Relaxed structures from a DFT study of GaAs (F-43m) with S on 1.56% of the As sites (3.4×10²⁰ cm⁻³); periodic array of neutral dopants, at the undoped r2SCAN lattice

They can include metastable forms, forms that only their symmetry keeps from distorting, and reference structures, such as a clean host or a free molecule. Many lattices were held, and may come from another functional.

A doped cell (63 As, 64 Ga and 1 S atoms), relaxed in r2SCAN on the undoped crystal's lattice:
128
Lattice="0 11.336 11.336 11.336 0 11.336 11.336 11.336 0" pbc="T T T"
As 1.41 1.404 1.424
As 4.252 4.25 1.418
As 7.086 7.084 1.418
As 9.932 9.926 1.424
As 12.746 9.926 4.238
As 4.255 1.417 4.251
As 1.41 4.244 4.264
As 7.084 4.252 4.253
As 4.251 7.085 4.252
As 9.919 7.081 4.251
As 7.092 9.926 4.264
S 9.919 12.753 4.251
Ga 2.845 2.833 5.667
Ga 8.502 2.834 5.668
Ga 5.667 5.669 5.668
Ga 2.835 8.501 5.668
Ga 8.503 8.491 5.667
Ga 14.168 8.504 5.672
Ga 11.351 11.321 5.683
As 7.084 1.419 7.086
As 4.251 4.251 7.085
As 9.917 4.252 7.086
As 1.417 7.085 7.085
As 7.085 7.085 7.085
As 12.752 7.084 7.084
As 4.251 9.919 7.085
As 9.906 9.926 7.078
As 15.587 9.92 7.084
As 7.092 12.74 7.078
As 12.746 12.766 7.078
As 9.932 15.58 7.078
Ga 5.667 2.834 8.503
Ga 2.834 5.668 8.502
Ga 8.502 5.669 8.503
Ga 14.171 5.669 8.503
Ga 0 8.501 8.503
Ga 5.668 8.502 8.502
Ga 11.34 8.504 8.5
Ga 17.003 8.501 8.503
Ga 2.835 11.336 8.503
Ga 8.503 11.337 8.513
Ga 14.168 11.332 8.5
Ga 11.335 14.169 8.513
As 9.919 1.417 9.915
As 12.752 4.25 9.918
As 7.085 4.251 9.919
As 4.251 7.085 9.919
As 9.918 7.085 9.919
As 15.587 7.085 9.919
As 1.417 9.919 9.919
As 7.085 9.919 9.919
As 12.752 9.92 9.92
As 18.422 9.92 9.918
As 4.251 12.752 9.919
As 9.919 12.753 9.923
As 15.587 12.754 9.919
As 7.086 15.586 9.92
As 12.753 15.587 9.919
As 9.92 18.421 9.919
Ga 8.503 2.833 11.325
Ga 14.168 2.838 11.338
Ga 5.668 5.668 11.336
Ga 11.34 5.666 11.338
Ga 17.003 5.669 11.335
Ga 2.834 8.502 11.336
Ga 8.502 8.501 11.335
Ga 14.171 8.501 11.335
Ga 19.834 8.504 11.338
Ga 5.667 11.336 11.335
Ga 11.337 11.335 11.339
Ga 17.006 11.332 11.338
Ga 8.501 14.171 11.339
Ga 14.171 14.17 11.335
Ga 11.336 17.005 11.335
As 9.906 4.244 12.76
As 7.085 7.085 12.753
As 12.752 7.086 12.754
As 4.251 9.919 12.753
As 9.917 9.918 12.752
As 15.586 9.92 12.754
As 7.084 12.751 12.752
As 12.754 12.755 12.752
As 18.428 12.766 12.76
As 9.921 15.588 12.752
As 15.587 15.587 12.753
As 12.753 18.421 12.753
Ga 11.351 2.849 14.155
Ga 8.503 5.679 14.171
Ga 14.168 5.666 14.166
Ga 5.667 8.501 14.17
Ga 11.336 8.505 14.169
Ga 17.006 8.504 14.166
Ga 2.845 11.337 14.171
Ga 8.502 11.336 14.17
Ga 14.167 11.335 14.169
Ga 19.823 11.321 14.155
Ga 5.671 14.171 14.169
Ga 11.336 14.17 14.17
Ga 16.993 14.169 14.171
Ga 8.501 17.001 14.169
Ga 14.171 17.005 14.17
Ga 11.335 19.827 14.171
As 9.919 7.089 15.587
As 7.084 9.918 15.585
As 12.754 9.918 15.589
As 9.919 12.753 15.587
As 15.583 12.753 15.587
As 12.754 15.588 15.585
As 18.428 15.58 15.574
As 15.587 18.421 15.586
Ga 11.335 5.679 17.003
Ga 8.501 8.505 17.004
Ga 5.671 11.335 17.004
Ga 11.336 11.336 17.004
Ga 16.993 11.337 17.003
Ga 14.167 14.171 17.004
Ga 19.823 14.185 17.019
Ga 11.337 17.001 17.004
Ga 17.006 17.002 17.008
As 9.921 9.918 18.422
As 12.754 12.751 18.422
As 15.586 15.586 18.42
As 18.422 18.421 18.42
Ga 8.501 11.335 19.835
Ga 11.337 14.171 19.835
Ga 17.006 14.174 19.836
Ga 19.834 17.002 19.836
Ga 11.335 11.337 22.661
